Relaxed structures: In5AlSb6

One point defect at a time was put into In5AlSb6: Al-on-In antisite (site 2 of 3); In vacancy (site 3 of 3); O interstitial. The perfect cell has 24 atoms. Its lattice was held, and the atoms relaxed.

In5AlSb6 (Pmm2), relaxed in PBEsol:
{"group": "Pmm2", "cell": {"a": 4.567, "b": 13.731, "c": 6.444}, "sites": [["Al", "1c", 0.5, 0, 0.4982], ["In", "1b", 0, 0.5, 0.0013], ["In", "2g", 0, 0.1607, 0.9989], ["In", "2h", 0.5, 0.3294, 0.5003], ["Sb", "1a", 0, 0, 0.7244], ["Sb", "1d", 0.5, 0.5, 0.2557], ["Sb", "2g", 0, 0.3309, 0.7552], ["Sb", "2h", 0.5, 0.1582, 0.2559]]}

A neutral Al-on-In antisite (site 2 of 3) in In5AlSb6 (Pmm2), 24-atom cell, relaxed in PBEsol:
24
Lattice="-4.5668 0 -6.4436 4.5668 0 -6.4436 0 -13.7306 0" pbc="T T T"
In -2.283 -9.203 -9.662
In 2.283 -9.158 -9.66
In -2.283 -4.523 -9.66
Sb -0.004 -0.016 -8.204
Sb 0.087 -4.545 -8.106
Sb -0.006 -9.17 -8.006
In -0.003 -2.248 -6.453
In -4.563 -11.524 -6.446
In -0.004 -11.524 -6.446
In -4.563 -6.824 -6.438
In -0.004 -6.824 -6.438
Sb -2.283 -11.557 -4.769
Sb 2.283 -11.559 -4.788
Sb 2.283 -6.862 -4.8
Sb -2.283 -6.752 -4.758
Sb -2.283 -2.286 -4.755
Sb 2.283 -2.175 -4.799
Al -2.283 -4.525 -3.226
Al -2.283 -0.045 -3.234
Al 2.283 -0.006 -3.229
Sb 0.004 -0.016 -1.761
Sb -0.087 -4.545 -1.663
Sb 0.006 -9.17 -1.562
In 0.003 -2.248 -0.009

A neutral In vacancy (site 3 of 3) in In5AlSb6 (Pmm2), 24-atom cell, relaxed in PBEsol:
{"group": "Amm2", "cell": {"a": 13.731, "b": 9.134, "c": 12.887}, "sites": [["Al", "4d", 0, 0.2494, 0.2517], ["In", "2b", 0.5, 0, 0.4917], ["In", "4c", 0.1642, 0, 0.5014], ["In", "4c", 0.1756, 0, 0.0054], ["In", "8f", 0.3404, 0.2414, 0.2497], ["Sb", "2a", 0, 0, 0.1328], ["Sb", "2a", 0, 0, 0.6364], ["Sb", "4c", 0.3347, 0, 0.625], ["Sb", "4c", 0.3669, 0, 0.1058], ["Sb", "4e", 0.5, 0.2169, 0.8917], ["Sb", "8f", 0.1632, 0.2499, 0.3697]]}

A neutral O interstitial in In5AlSb6 (Pmm2), 24-atom cell, relaxed in PBEsol:
25
Lattice="-4.5668 0 -6.4436 4.5668 0 -6.4436 0 -13.7306 0" pbc="T T T"
In 2.155 -9.176 -9.716
In 2.155 -4.554 -9.716
Al -2.048 0 -9.625
Sb 0.17 0 -8.173
Sb -0.067 -9.19 -8.007
Sb -0.067 -4.541 -8.007
In 4.388 -11.392 -6.456
In 4.424 -6.865 -6.474
In 4.388 -2.339 -6.456
In -0.099 -11.523 -6.425
In -0.085 -6.865 -6.433
In -0.099 -2.207 -6.425
Sb -2.451 -11.475 -4.885
Sb -2.412 -6.865 -4.866
Sb -2.451 -2.255 -4.885
Sb 2.187 -6.865 -4.783
Sb 2.171 -11.572 -4.742
Sb 2.171 -2.159 -4.742
Al -2.369 0 -3.484
In 2.223 -9.205 -3.202
In 2.223 -4.525 -3.202
O -0.716 0 -3.047
Sb -0.128 -9.146 -1.662
Sb -0.128 -4.585 -1.662
Sb 0.446 0 -1.475
